Relaxed structures: TaW3Mo4

Biaxial strain was applied to TaW3Mo4 in the (100) plane. Positive strain is tensile. The atoms and the rest of the lattice relaxed, so that the only stress is the imposed one.

TaW3Mo4 (Pmmm), -1.5% biaxial strain in the (100) plane, relaxed in r2SCAN:
{"group": "Pmmm", "cell": {"a": 3.211, "b": 4.415, "c": 8.835}, "sites": [["Mo", "1f", 0.5, 0.5, 0], ["Mo", "1h", 0.5, 0.5, 0.5], ["Mo", "2s", 0.5, 0, 0.2543], ["Ta", "1a", 0, 0, 0], ["W", "1c", 0, 0, 0.5], ["W", "2r", 0, 0.5, 0.251]]}

TaW3Mo4 (Pmmm), -1.5% biaxial strain in the (100) plane, relaxed in PBEsol:
{"group": "Pmmm", "cell": {"a": 3.196, "b": 4.389, "c": 8.783}, "sites": [["Mo", "1f", 0.5, 0.5, 0], ["Mo", "1h", 0.5, 0.5, 0.5], ["Mo", "2s", 0.5, 0, 0.254], ["Ta", "1a", 0, 0, 0], ["W", "1c", 0, 0, 0.5], ["W", "2r", 0, 0.5, 0.2511]]}

TaW3Mo4 (Pmmm), -1.5% biaxial strain in the (100) plane, relaxed in HISS:
{"group": "Pmmm", "cell": {"a": 3.185, "b": 4.396, "c": 8.814}, "sites": [["Mo", "1f", 0.5, 0.5, 0], ["Mo", "1h", 0.5, 0.5, 0.5], ["Mo", "2s", 0.5, 0, 0.2551], ["Ta", "1a", 0, 0, 0], ["W", "1c", 0, 0, 0.5], ["W", "2r", 0, 0.5, 0.2511]]}

TaW3Mo4 (Pmmm), -1.5% biaxial strain in the (100) plane, relaxed in HSE06:
{"group": "Pmmm", "cell": {"a": 3.193, "b": 4.404, "c": 8.83}, "sites": [["Mo", "1f", 0.5, 0.5, 0], ["Mo", "1h", 0.5, 0.5, 0.5], ["Mo", "2s", 0.5, 0, 0.2548], ["Ta", "1a", 0, 0, 0], ["W", "1c", 0, 0, 0.5], ["W", "2r", 0, 0.5, 0.251]]}

TaW3Mo4 (Pmmm), -0.75% biaxial strain in the (100) plane, relaxed in r2SCAN:
{"group": "Pmmm", "cell": {"a": 3.195, "b": 4.448, "c": 8.902}, "sites": [["Mo", "1f", 0.5, 0.5, 0], ["Mo", "1h", 0.5, 0.5, 0.5], ["Mo", "2s", 0.5, 0, 0.2545], ["Ta", "1a", 0, 0, 0], ["W", "1c", 0, 0, 0.5], ["W", "2r", 0, 0.5, 0.2511]]}

TaW3Mo4 (Pmmm), -0.75% biaxial strain in the (100) plane, relaxed in PBEsol:
{"group": "Pmmm", "cell": {"a": 3.179, "b": 4.423, "c": 8.85}, "sites": [["Mo", "1f", 0.5, 0.5, 0], ["Mo", "1h", 0.5, 0.5, 0.5], ["Mo", "2s", 0.5, 0, 0.2542], ["Ta", "1a", 0, 0, 0], ["W", "1c", 0, 0, 0.5], ["W", "2r", 0, 0.5, 0.2511]]}

TaW3Mo4 (Pmmm), -0.75% biaxial strain in the (100) plane, relaxed in HISS:
{"group": "Pmmm", "cell": {"a": 3.169, "b": 4.429, "c": 8.881}, "sites": [["Mo", "1f", 0.5, 0.5, 0], ["Mo", "1h", 0.5, 0.5, 0.5], ["Mo", "2s", 0.5, 0, 0.2552], ["Ta", "1a", 0, 0, 0], ["W", "1c", 0, 0, 0.5], ["W", "2r", 0, 0.5, 0.2512]]}

TaW3Mo4 (Pmmm), -0.75% biaxial strain in the (100) plane, relaxed in HSE06:
{"group": "Pmmm", "cell": {"a": 3.177, "b": 4.437, "c": 8.897}, "sites": [["Mo", "1f", 0.5, 0.5, 0], ["Mo", "1h", 0.5, 0.5, 0.5], ["Mo", "2s", 0.5, 0, 0.2549], ["Ta", "1a", 0, 0, 0], ["W", "1c", 0, 0, 0.5], ["W", "2r", 0, 0.5, 0.2511]]}

TaW3Mo4 (Pmmm), +0.75% biaxial strain in the (100) plane, relaxed in r2SCAN:
{"group": "Pmmm", "cell": {"a": 3.165, "b": 4.515, "c": 9.036}, "sites": [["Mo", "1f", 0.5, 0.5, 0], ["Mo", "1h", 0.5, 0.5, 0.5], ["Mo", "2s", 0.5, 0, 0.2549], ["Ta", "1a", 0, 0, 0], ["W", "1c", 0, 0, 0.5], ["W", "2r", 0, 0.5, 0.2511]]}

TaW3Mo4 (Pmmm), +0.75% biaxial strain in the (100) plane, relaxed in PBEsol:
{"group": "Pmmm", "cell": {"a": 3.147, "b": 4.49, "c": 8.984}, "sites": [["Mo", "1f", 0.5, 0.5, 0], ["Mo", "1h", 0.5, 0.5, 0.5], ["Mo", "2s", 0.5, 0, 0.2545], ["Ta", "1a", 0, 0, 0], ["W", "1c", 0, 0, 0.5], ["W", "2r", 0, 0.5, 0.2511]]}

TaW3Mo4 (Pmmm), +0.75% biaxial strain in the (100) plane, relaxed in HISS:
{"group": "Pmmm", "cell": {"a": 3.141, "b": 4.496, "c": 9.015}, "sites": [["Mo", "1f", 0.5, 0.5, 0], ["Mo", "1h", 0.5, 0.5, 0.5], ["Mo", "2s", 0.5, 0, 0.2556], ["Ta", "1a", 0, 0, 0], ["W", "1c", 0, 0, 0.5], ["W", "2r", 0, 0.5, 0.2513]]}

TaW3Mo4 (Pmmm), +0.75% biaxial strain in the (100) plane, relaxed in HSE06:
{"group": "Pmmm", "cell": {"a": 3.146, "b": 4.504, "c": 9.031}, "sites": [["Mo", "1f", 0.5, 0.5, 0], ["Mo", "1h", 0.5, 0.5, 0.5], ["Mo", "2s", 0.5, 0, 0.2553], ["Ta", "1a", 0, 0, 0], ["W", "1c", 0, 0, 0.5], ["W", "2r", 0, 0.5, 0.2513]]}

TaW3Mo4 (Pmmm), +1.5% biaxial strain in the (100) plane, relaxed in r2SCAN:
{"group": "Pmmm", "cell": {"a": 3.15, "b": 4.549, "c": 9.104}, "sites": [["Mo", "1f", 0.5, 0.5, 0], ["Mo", "1h", 0.5, 0.5, 0.5], ["Mo", "2s", 0.5, 0, 0.2551], ["Ta", "1a", 0, 0, 0], ["W", "1c", 0, 0, 0.5], ["W", "2r", 0, 0.5, 0.2512]]}

TaW3Mo4 (Pmmm), +1.5% biaxial strain in the (100) plane, relaxed in PBEsol:
{"group": "Pmmm", "cell": {"a": 3.131, "b": 4.523, "c": 9.051}, "sites": [["Mo", "1f", 0.5, 0.5, 0], ["Mo", "1h", 0.5, 0.5, 0.5], ["Mo", "2s", 0.5, 0, 0.2547], ["Ta", "1a", 0, 0, 0], ["W", "1c", 0, 0, 0.5], ["W", "2r", 0, 0.5, 0.2512]]}

TaW3Mo4 (Pmmm), +1.5% biaxial strain in the (100) plane, relaxed in HISS:
{"group": "Pmmm", "cell": {"a": 3.127, "b": 4.53, "c": 9.082}, "sites": [["Mo", "1f", 0.5, 0.5, 0], ["Mo", "1h", 0.5, 0.5, 0.5], ["Mo", "2s", 0.5, 0, 0.2558], ["Ta", "1a", 0, 0, 0], ["W", "1c", 0, 0, 0.5], ["W", "2r", 0, 0.5, 0.2514]]}

TaW3Mo4 (Pmmm), +1.5% biaxial strain in the (100) plane, relaxed in HSE06:
{"group": "Pmmm", "cell": {"a": 3.131, "b": 4.538, "c": 9.099}, "sites": [["Mo", "1f", 0.5, 0.5, 0], ["Mo", "1h", 0.5, 0.5, 0.5], ["Mo", "2s", 0.5, 0, 0.2555], ["Ta", "1a", 0, 0, 0], ["W", "1c", 0, 0, 0.5], ["W", "2r", 0, 0.5, 0.2514]]}

TaW3Mo4 (Pmmm), +1.5% biaxial strain in the (100) plane, other dimensions held, relaxed in r2SCAN:
{"group": "Pmmm", "cell": {"a": 3.18, "b": 4.549, "c": 9.104}, "sites": [["Mo", "1f", 0.5, 0.5, 0], ["Mo", "1h", 0.5, 0.5, 0.5], ["Mo", "2s", 0.5, 0, 0.2551], ["Ta", "1a", 0, 0, 0], ["W", "1c", 0, 0, 0.5], ["W", "2r", 0, 0.5, 0.2512]]}

TaW3Mo4 (Pmmm), +1.5% biaxial strain in the (100) plane, other dimensions held, relaxed in PBEsol:
{"group": "Pmmm", "cell": {"a": 3.163, "b": 4.523, "c": 9.051}, "sites": [["Mo", "1f", 0.5, 0.5, 0], ["Mo", "1h", 0.5, 0.5, 0.5], ["Mo", "2s", 0.5, 0, 0.2548], ["Ta", "1a", 0, 0, 0], ["W", "1c", 0, 0, 0.5], ["W", "2r", 0, 0.5, 0.2512]]}

TaW3Mo4 (Pmmm), +1.5% biaxial strain in the (100) plane, other dimensions held, relaxed in HISS:
{"group": "Pmmm", "cell": {"a": 3.155, "b": 4.53, "c": 9.082}, "sites": [["Mo", "1f", 0.5, 0.5, 0], ["Mo", "1h", 0.5, 0.5, 0.5], ["Mo", "2s", 0.5, 0, 0.2559], ["Ta", "1a", 0, 0, 0], ["W", "1c", 0, 0, 0.5], ["W", "2r", 0, 0.5, 0.2514]]}

TaW3Mo4 (Pmmm), +1.5% biaxial strain in the (100) plane, other dimensions held, relaxed in HSE06:
{"group": "Pmmm", "cell": {"a": 3.161, "b": 4.538, "c": 9.099}, "sites": [["Mo", "1f", 0.5, 0.5, 0], ["Mo", "1h", 0.5, 0.5, 0.5], ["Mo", "2s", 0.5, 0, 0.2556], ["Ta", "1a", 0, 0, 0], ["W", "1c", 0, 0, 0.5], ["W", "2r", 0, 0.5, 0.2514]]}
